Relaxed structures: PbBi3Fe3TiO12

One point defect at a time was put into PbBi3Fe3TiO12: O vacancy (site 11 of 12); Bi vacancy (site 2 of 3); Pb-on-Bi antisite (site 2 of 3). The perfect cell has 40 atoms. Its lattice was held, and the atoms relaxed.

PbBi3Fe3TiO12 (P1), spin-polarized, not the ground state, relaxed in HSE06:
40
Lattice="-2.8851 5.5672 0.0573 7.811 5.5588 0.1015 2.7632 0.0156 -9.1765" pbc="T T T"
Pb 5.193 5.467 -9.048
O 2.379 6.31 -9.008
O 7.727 6.306 -8.986
Pb 7.656 11.03 -8.968
O 1.131 3.495 -8.864
O 3.787 3.448 -8.784
O 6.479 3.491 -8.841
O 6.25 9.011 -8.704
Fe 5.222 2.246 -8.044
Fe 7.685 7.809 -7.964
Bi 2.671 3.915 -6.736
Bi 5.134 9.478 -6.656
O 1.122 2.077 -6.489
O 3.815 2.099 -6.498
O 4.78 4.758 -6.355
O 3.585 7.64 -6.41
O 6.278 7.662 -6.418
O 7.243 10.321 -6.276
Fe 2.505 0.816 -5.625
Fe 4.968 6.379 -5.546
Bi 2.366 8.105 -4.621
Bi 7.714 8.101 -4.599
O 2.389 3.603 -4.471
O 4.852 9.166 -4.392
O 1.186 0.847 -4.154
O 1.018 6.332 -4.146
O 6.366 6.328 -4.124
O 3.649 6.41 -4.075
Fe 2.387 5.035 -3.343
Fe 7.735 5.031 -3.321
Bi -0.255 6.654 -2.171
Bi 5.093 6.65 -2.149
O -1.565 4.884 -1.957
O -0.275 2.182 -1.904
O 1.021 4.898 -1.903
O 3.783 4.879 -1.935
O 6.369 4.894 -1.881
O 2.188 7.745 -1.824
Ti -0.278 3.648 -0.994
Ti 5.07 3.643 -0.972

PbBi3Fe3TiO12 (P1), spin-polarized, not the ground state, relaxed in r2SCAN+rVV10:
40
Lattice="-2.8294 5.3908 0.0139 7.8466 5.4788 0.0714 2.7467 0.1056 -9.1568" pbc="T T T"
Pb 5.174 5.503 -9.066
Pb 10.512 5.547 -9.037
O 2.448 6.136 -9.012
O 7.786 6.18 -8.983
O 1.153 3.463 -8.852
O 3.802 3.447 -8.776
O 6.491 3.507 -8.823
O 6.311 8.882 -8.733
Fe 5.226 2.269 -8.029
Fe 7.735 7.704 -7.986
Bi 2.638 3.908 -6.787
Bi 5.147 9.343 -6.744
O 1.154 2.094 -6.498
O 3.838 2.092 -6.502
O 3.662 7.529 -6.455
O 6.347 7.527 -6.459
O 4.858 4.659 -6.375
O 7.367 10.094 -6.332
Fe 2.512 0.853 -5.619
Fe 5.021 6.287 -5.577
Bi 2.385 8.025 -4.67
Bi 7.723 8.069 -4.641
O 2.45 3.509 -4.478
O 4.959 8.944 -4.436
O 1.188 0.868 -4.153
O 1.051 6.218 -4.159
O 3.696 6.303 -4.111
O 6.389 6.262 -4.13
Fe 2.425 4.949 -3.357
Fe 7.763 4.993 -3.329
Bi -0.236 6.562 -2.256
Bi 5.102 6.606 -2.227
O -1.531 4.76 -1.988
O 3.807 4.805 -1.959
O -0.232 2.084 -1.924
O 1.064 4.781 -1.937
O 6.402 4.825 -1.909
O 2.276 7.519 -1.882
Ti -0.246 3.578 -1.016
Ti 5.092 3.622 -0.987

A neutral O vacancy (site 11 of 12) in PbBi3Fe3TiO12 (P1), 40-atom cell, spin-polarized, not the ground state, relaxed in HSE06:
39
Lattice="-2.8851 5.5672 0.0573 7.811 5.5588 0.1015 2.7632 0.0156 -9.1765" pbc="T T T"
Pb 5.165 5.518 -9.048
Pb -0.129 5.498 -8.932
O 2.257 6.249 -8.898
O 1.228 3.535 -8.828
O 3.795 3.499 -8.813
O 6.513 3.451 -8.768
O 6.244 8.879 -8.745
O 7.636 5.86 -8.356
Fe 7.685 7.729 -8.086
Fe 5.183 2.21 -7.994
Bi 2.44 3.847 -6.982
Bi 7.679 4.158 -7.036
O -0.126 4.86 -6.554
O 1.142 2.146 -6.511
O 3.797 2.154 -6.547
O 5.59 4.571 -6.392
O 3.682 7.497 -6.437
Fe 2.609 0.829 -5.676
Fe 4.915 6.159 -5.622
Bi 2.598 8.247 -4.683
Bi 0.084 2.659 -4.59
O 1.134 0.812 -4.235
O 2.07 3.487 -4.194
O 0.915 6.287 -4.076
O 6.291 6.328 -4.096
O 4.602 8.99 -4.058
O 3.61 6.331 -4.035
Fe 7.652 5.035 -3.274
Fe 2.302 5.067 -3.278
Bi 5.027 6.726 -2.403
Bi -0.318 6.751 -2.316
O -0.151 2.38 -2.129
O -1.568 4.908 -2.003
O 2.146 7.849 -1.925
O 3.714 4.94 -1.836
O 1.008 5.035 -1.811
O 6.306 4.971 -1.84
Ti -0.252 3.768 -1.085
Ti 5.095 3.693 -1.01

A neutral O vacancy (site 11 of 12) in PbBi3Fe3TiO12 (P1), 40-atom cell, spin-polarized, not the ground state, relaxed in PBEsol:
39
Lattice="-2.8374 5.4819 0.075 7.7904 5.5305 0.1098 2.7538 0.0045 -9.1634" pbc="T T T"
Pb -0.063 5.46 -8.985
Pb 5.155 5.466 -9.017
O 3.813 3.339 -8.827
O 1.199 3.419 -8.798
O 6.503 3.443 -8.787
O 2.442 5.925 -8.645
O 6.239 8.783 -8.591
O 7.66 5.912 -8.375
Fe 5.267 2.11 -7.989
Fe 7.699 7.688 -7.917
Bi 2.66 3.848 -7.004
Bi 7.833 4.128 -7.019
O 3.859 2.02 -6.535
O 1.126 2.084 -6.479
O 5.071 4.61 -6.477
O 3.813 7.52 -6.412
O 7.314 10.159 -6.333
Fe 2.528 0.766 -5.705
Fe 4.975 6.198 -5.607
Bi 0.07 2.656 -4.606
Bi 2.488 8.074 -4.631
O 1.169 0.779 -4.165
O 6.313 6.273 -4.171
O 2.17 3.347 -4.134
O 3.647 6.231 -4.104
O 1.005 6.252 -4.105
O 4.701 8.789 -3.895
Fe 2.36 4.956 -3.266
Fe 7.651 4.98 -3.235
Bi -0.257 6.744 -2.385
Bi 5.048 6.837 -2.449
O -0.295 2.321 -2.136
O 2.248 7.806 -2.009
O -1.578 4.922 -1.86
O 3.744 4.903 -1.86
O 1.014 4.938 -1.846
O 6.349 4.98 -1.756
Ti -0.261 3.726 -1.064
Ti 5.053 3.742 -1.054

A neutral O vacancy (site 11 of 12) in PbBi3Fe3TiO12 (P1), 40-atom cell, spin-polarized, not the ground state, relaxed in r2SCAN:
39
Lattice="-2.8624 5.4935 0.0488 7.8375 5.5307 0.0922 2.765 0.0419 -9.192" pbc="T T T"
Pb 5.155 5.517 -9.073
O 3.827 3.454 -8.867
Pb 7.699 10.993 -8.924
O 6.546 3.418 -8.787
O 1.23 3.476 -8.845
O 2.332 6.105 -8.825
O 6.31 8.828 -8.749
O 7.675 5.838 -8.434
Fe 7.713 7.672 -8.104
Fe 5.19 2.203 -8.006
Bi 2.411 3.895 -6.996
Bi 7.678 4.139 -7.026
O 1.179 2.081 -6.558
O 3.854 2.169 -6.523
O 5.589 4.64 -6.484
O 0.05 4.741 -6.503
O 3.737 7.49 -6.442
Fe 2.638 0.832 -5.708
Fe 4.962 6.178 -5.643
Bi 0.056 2.627 -4.677
Bi 2.539 8.153 -4.659
O 1.165 0.778 -4.244
O 2.074 3.45 -4.23
O 0.976 6.319 -4.096
O 3.63 6.282 -4.08
O 6.307 6.266 -4.126
O 4.673 8.85 -3.996
Fe 2.335 5.012 -3.285
Fe 7.667 5.007 -3.27
Bi -0.328 6.726 -2.364
Bi 5.037 6.772 -2.431
O -0.191 2.33 -2.157
O 2.242 7.779 -1.971
O -1.597 4.894 -1.944
O 3.726 4.891 -1.86
O 0.995 4.991 -1.864
O 6.343 4.975 -1.81
Ti -0.241 3.722 -1.084
Ti 5.109 3.704 -1.018

A neutral O vacancy (site 11 of 12) in PbBi3Fe3TiO12 (P1), 40-atom cell, spin-polarized, not the ground state, relaxed in r2SCAN+rVV10:
39
Lattice="-2.8294 5.3908 0.0139 7.8466 5.4788 0.0714 2.7467 0.1056 -9.1568" pbc="T T T"
Pb 5.139 5.52 -9.064
Pb 10.465 5.536 -9.002
O 3.852 3.407 -8.903
O 1.23 3.442 -8.833
O 6.567 3.366 -8.774
O 6.349 8.792 -8.74
O 2.403 5.909 -8.645
O 7.687 5.793 -8.499
Fe 7.72 7.613 -8.098
Fe 5.18 2.21 -7.97
Bi 2.367 3.987 -7.03
Bi 7.667 4.13 -7.021
O 1.177 2.04 -6.557
O 5.565 4.663 -6.577
O 3.889 2.184 -6.474
O 0.131 4.643 -6.449
O 3.772 7.456 -6.442
Fe 2.625 0.882 -5.706
Fe 4.998 6.162 -5.654
Bi 2.49 8.057 -4.679
Bi 7.885 8.115 -4.649
O 1.183 0.775 -4.215
O 2.066 3.394 -4.196
O 6.322 6.192 -4.154
O 3.636 6.213 -4.119
O 1.008 6.312 -4.114
O 4.783 8.691 -3.955
Fe 2.347 4.971 -3.278
Fe 7.677 4.987 -3.255
Bi 5.034 6.814 -2.496
Bi 2.487 1.316 -2.441
O -0.236 2.312 -2.191
O 2.363 7.661 -2.03
O 3.718 4.784 -1.894
O -1.602 4.886 -1.9
O 0.977 4.965 -1.897
O 6.366 4.944 -1.802
Ti -0.228 3.689 -1.09
Ti 5.105 3.698 -1.044

A neutral Bi vacancy (site 2 of 3) in PbBi3Fe3TiO12 (P1), 40-atom cell, spin-polarized, not the ground state, relaxed in HSE06:
39
Lattice="-2.8851 5.5672 0.0573 7.811 5.5588 0.1015 2.7632 0.0156 -9.1765" pbc="T T T"
O 2.271 6.542 -9.039
O 1.162 3.381 -8.914
O 3.861 3.564 -8.765
O 6.45 3.491 -8.74
O 6.193 8.921 -8.705
O 7.744 6.009 -8.542
Fe 5.172 2.441 -7.947
Fe 7.722 7.721 -7.944
Bi 5.153 9.563 -6.888
O 3.78 2.094 -6.642
Bi 2.664 3.958 -6.633
O 3.503 7.667 -6.489
O 1.153 2.11 -6.409
O 7.276 10.358 -6.388
O 4.778 4.739 -6.279
O 6.256 7.65 -6.345
Fe 2.566 0.783 -5.639
Fe 5.008 6.341 -5.459
Bi 7.658 8.041 -4.595
Bi 2.683 8.266 -4.479
O 2.392 3.69 -4.407
O 4.684 9.146 -4.296
O 1.162 0.718 -4.19
O 1.073 6.12 -4.212
O 6.507 6.159 -4.22
O 3.632 6.392 -4.115
Fe 7.68 5.105 -3.26
Fe 2.36 5.15 -3.311
Bi -0.341 6.759 -2.082
O 6.435 4.649 -1.994
O 3.544 4.669 -1.988
O -1.61 4.888 -2.003
O 0.068 2.219 -1.9
O 0.98 5.023 -1.881
O 2.049 7.796 -1.895
Ti 5.035 3.734 -1.146
Ti -0.227 3.635 -1.005
Pb 2.532 5.589 0.025
Pb 4.819 10.959 0.131

A neutral Bi vacancy (site 2 of 3) in PbBi3Fe3TiO12 (P1), 40-atom cell, spin-polarized, not the ground state, relaxed in PBEsol:
39
Lattice="-2.8374 5.4819 0.075 7.7904 5.5305 0.1098 2.7538 0.0045 -9.1634" pbc="T T T"
O 2.331 6.41 -8.992
O 1.196 3.327 -8.842
O 3.849 3.538 -8.718
O 6.468 3.462 -8.72
O 6.231 8.808 -8.667
O 7.771 5.953 -8.51
Fe 5.185 2.377 -7.939
Fe 7.706 7.661 -7.903
Bi 5.122 9.468 -6.842
Bi 2.625 3.914 -6.665
O 3.817 2.056 -6.574
O 1.18 2.091 -6.417
O -0.456 4.696 -6.401
O 3.6 7.53 -6.446
O 6.289 7.552 -6.343
O 4.835 4.69 -6.227
Fe 2.564 0.793 -5.612
Fe 5.034 6.319 -5.44
Bi 7.67 8.047 -4.548
Bi 2.591 8.143 -4.501
O 2.328 3.598 -4.372
O 4.694 9.036 -4.285
O 1.172 0.726 -4.194
O 1.06 6.138 -4.153
O 6.45 6.116 -4.228
O 3.621 6.236 -4.15
Fe 7.64 5.041 -3.262
Fe 2.387 5.096 -3.267
Bi -0.315 6.705 -2.158
O 3.57 4.619 -1.966
O 6.415 4.633 -1.951
O -1.556 4.786 -1.981
O 0.092 2.151 -1.899
O 1.022 4.931 -1.881
O 2.086 7.646 -1.894
Ti 5.031 3.685 -1.122
Ti -0.214 3.601 -1.001
Pb 2.498 5.558 0.031
Pb 4.819 10.897 0.12

A neutral Bi vacancy (site 2 of 3) in PbBi3Fe3TiO12 (P1), 40-atom cell, spin-polarized, not the ground state, relaxed in r2SCAN:
39
Lattice="-2.8624 5.4935 0.0488 7.8375 5.5307 0.0922 2.765 0.0419 -9.192" pbc="T T T"
O 2.333 6.464 -9.065
O 1.179 3.355 -8.926
O 3.875 3.571 -8.787
O 6.489 3.492 -8.744
O 6.246 8.864 -8.72
O 7.787 5.983 -8.59
Fe 5.197 2.426 -7.967
Fe 7.748 7.695 -7.973
Bi 5.164 9.51 -6.902
Bi 2.66 3.96 -6.657
O 3.797 2.085 -6.646
O -0.492 4.734 -6.464
O 3.572 7.575 -6.484
O 1.157 2.113 -6.443
O 6.299 7.588 -6.388
O 4.822 4.715 -6.287
Fe 2.574 0.817 -5.636
Fe 5.041 6.337 -5.479
Bi 7.694 8.039 -4.615
Bi 2.657 8.189 -4.506
O 2.404 3.629 -4.427
O 6.506 6.12 -4.275
O 4.723 9.04 -4.311
O 1.175 0.742 -4.211
O 1.081 6.125 -4.22
O 3.654 6.294 -4.144
Fe 2.393 5.119 -3.303
Fe 7.698 5.07 -3.28
Bi -0.32 6.713 -2.156
O 3.573 4.636 -1.978
O 6.457 4.654 -1.967
O -1.572 4.821 -2.012
O 0.072 2.144 -1.905
O 1.015 4.954 -1.922
O 2.108 7.69 -1.92
Ti 5.064 3.718 -1.134
Ti -0.221 3.594 -1.015
Pb 2.513 5.566 0.016
Pb 4.849 10.911 0.091

A neutral Bi vacancy (site 2 of 3) in PbBi3Fe3TiO12 (P1), 40-atom cell, spin-polarized, not the ground state, relaxed in r2SCAN+rVV10:
39
Lattice="-2.8294 5.3908 0.0139 7.8466 5.4788 0.0714 2.7467 0.1056 -9.1568" pbc="T T T"
O 2.361 6.38 -9.068
O 1.189 3.355 -8.898
O 3.876 3.597 -8.78
O 6.486 3.491 -8.71
O 6.272 8.796 -8.731
O 7.802 5.933 -8.617
Fe 7.753 7.648 -7.985
Fe 5.189 2.447 -7.939
Bi 5.169 9.441 -6.923
O 3.776 2.079 -6.672
Bi 2.645 3.962 -6.659
O 3.587 7.482 -6.481
O 1.147 2.11 -6.439
O 6.311 7.519 -6.418
O 7.379 10.135 -6.385
O 4.837 4.663 -6.292
Fe 2.566 0.86 -5.616
Fe 5.049 6.296 -5.496
Bi 7.685 8.012 -4.641
Bi 2.674 8.122 -4.506
O 2.42 3.575 -4.432
O 6.521 6.075 -4.3
O 4.777 8.909 -4.331
O 1.181 0.767 -4.191
O 1.11 6.088 -4.24
O 3.675 6.215 -4.148
Fe 2.417 5.078 -3.307
Fe 7.709 5.055 -3.281
Bi -0.299 6.656 -2.206
O 3.579 4.599 -1.971
O 6.461 4.64 -1.976
O -1.547 4.749 -2.034
O 1.033 4.884 -1.965
O 2.156 7.577 -1.951
O 0.076 2.092 -1.911
Ti 5.08 3.715 -1.126
Ti -0.213 3.555 -1.03
Pb 7.716 5.413 0.034
Pb 2.488 5.522 -0.006

A neutral Pb-on-Bi antisite (site 2 of 3) in PbBi3Fe3TiO12 (P1), 40-atom cell, spin-polarized, not the ground state, relaxed in HSE06:
40
Lattice="-2.8851 5.5672 0.0573 7.811 5.5588 0.1015 2.7632 0.0156 -9.1765" pbc="T T T"
Pb 5.213 5.47 -9.046
O 2.351 6.309 -9.016
Pb 7.686 10.974 -9.014
O 1.138 3.375 -8.95
O 3.825 3.493 -8.781
O 6.527 3.473 -8.758
O 6.251 8.958 -8.677
O 7.764 6.063 -8.619
Fe 5.225 2.224 -8.039
Fe 7.714 7.735 -7.921
Bi 5.159 9.586 -6.882
Bi 2.738 3.969 -6.729
O 1.13 2.126 -6.47
O 3.827 2.137 -6.523
O 3.61 7.499 -6.393
O 6.229 7.651 -6.385
O 4.789 4.853 -6.274
O 7.251 10.368 -6.349
Fe 2.534 0.838 -5.644
Fe 4.976 6.531 -5.493
Bi 7.788 8.141 -4.588
Bi 2.463 8.172 -4.555
O 2.281 3.6 -4.457
O 4.615 9.069 -4.268
O 1.129 0.809 -4.206
O 6.295 6.294 -4.233
O 0.986 6.309 -4.145
O 3.654 6.383 -4.11
Fe 2.372 5.042 -3.324
Fe 7.666 4.998 -3.315
Bi -0.299 6.645 -2.222
Pb 5.066 6.836 -2.129
O -0.099 2.206 -1.978
O -1.544 4.841 -2.019
O 3.717 4.831 -1.891
O 1.022 4.936 -1.887
O 6.386 4.867 -1.856
O 2.18 7.835 -1.939
Ti -0.236 3.634 -1.021
Ti 5.05 3.711 -1.049

A neutral Pb-on-Bi antisite (site 2 of 3) in PbBi3Fe3TiO12 (P1), 40-atom cell, spin-polarized, not the ground state, relaxed in r2SCAN:
40
Lattice="-2.8624 5.4935 0.0488 7.8375 5.5307 0.0922 2.765 0.0419 -9.192" pbc="T T T"
Pb 5.208 5.492 -9.08
O 2.392 6.251 -9.04
Pb 7.704 10.945 -9.044
O 1.154 3.364 -8.946
O 3.841 3.488 -8.795
O 6.539 3.48 -8.776
O 7.81 6.035 -8.667
O 6.288 8.889 -8.708
Fe 5.237 2.246 -8.044
Fe 7.747 7.704 -7.943
Bi 5.167 9.505 -6.902
Bi 2.71 3.955 -6.749
O 1.15 2.122 -6.487
O 3.835 2.113 -6.544
O 3.638 7.485 -6.441
O 6.3 7.587 -6.419
O 7.324 10.262 -6.368
O 4.841 4.778 -6.309
Fe 2.541 0.839 -5.65
Fe 5.01 6.451 -5.519
Bi 2.47 8.129 -4.601
Bi 7.768 8.106 -4.615
O 2.356 3.564 -4.464
O 4.702 8.981 -4.285
O 1.149 0.805 -4.219
O 1.017 6.251 -4.168
O 6.357 6.259 -4.209
O 3.673 6.315 -4.143
Fe 2.403 5.012 -3.331
Fe 7.694 4.997 -3.318
Bi -0.286 6.619 -2.245
Pb 5.079 6.836 -2.16
O -0.084 2.142 -1.968
O -1.534 4.79 -2.022
O 3.732 4.812 -1.899
O 6.416 4.832 -1.864
O 1.044 4.883 -1.905
O 2.209 7.718 -1.947
Ti 5.07 3.694 -1.054
Ti -0.223 3.602 -1.024

A neutral Pb-on-Bi antisite (site 2 of 3) in PbBi3Fe3TiO12 (P1), 40-atom cell, spin-polarized, not the ground state, relaxed in r2SCAN+rVV10:
40
Lattice="-2.8294 5.3908 0.0139 7.8466 5.4788 0.0714 2.7467 0.1056 -9.1568" pbc="T T T"
Pb 5.175 5.516 -9.073
Pb 7.708 10.893 -9.056
O 2.416 6.167 -9.041
O 1.159 3.36 -8.922
O 3.839 3.505 -8.774
O 6.53 3.498 -8.754
O 6.305 8.8 -8.72
O 7.84 5.962 -8.614
Fe 5.228 2.272 -8.018
Fe 7.755 7.658 -7.939
Bi 5.161 9.454 -6.949
Bi 2.695 3.96 -6.751
O 1.159 2.145 -6.475
O 3.831 2.119 -6.538
O 3.661 7.408 -6.464
O 6.33 7.506 -6.428
O 7.359 10.14 -6.409
O 4.872 4.729 -6.311
Fe 2.532 0.872 -5.636
Fe 5.029 6.41 -5.527
Bi 2.472 8.065 -4.635
Bi 7.758 8.073 -4.636
O 2.392 3.512 -4.462
O 4.739 8.843 -4.294
O 1.143 0.821 -4.216
O 1.035 6.179 -4.19
O 3.691 6.243 -4.167
O 6.361 6.221 -4.201
Fe 2.424 4.964 -3.338
Fe 7.697 4.979 -3.317
Bi -0.273 6.557 -2.291
Pb 5.068 6.819 -2.212
O -1.506 4.716 -2.052
O -0.063 2.095 -1.976
O 2.248 7.596 -1.996
O 1.068 4.817 -1.926
O 3.745 4.783 -1.905
O 6.428 4.798 -1.863
Ti 5.078 3.679 -1.063
Ti -0.21 3.563 -1.037
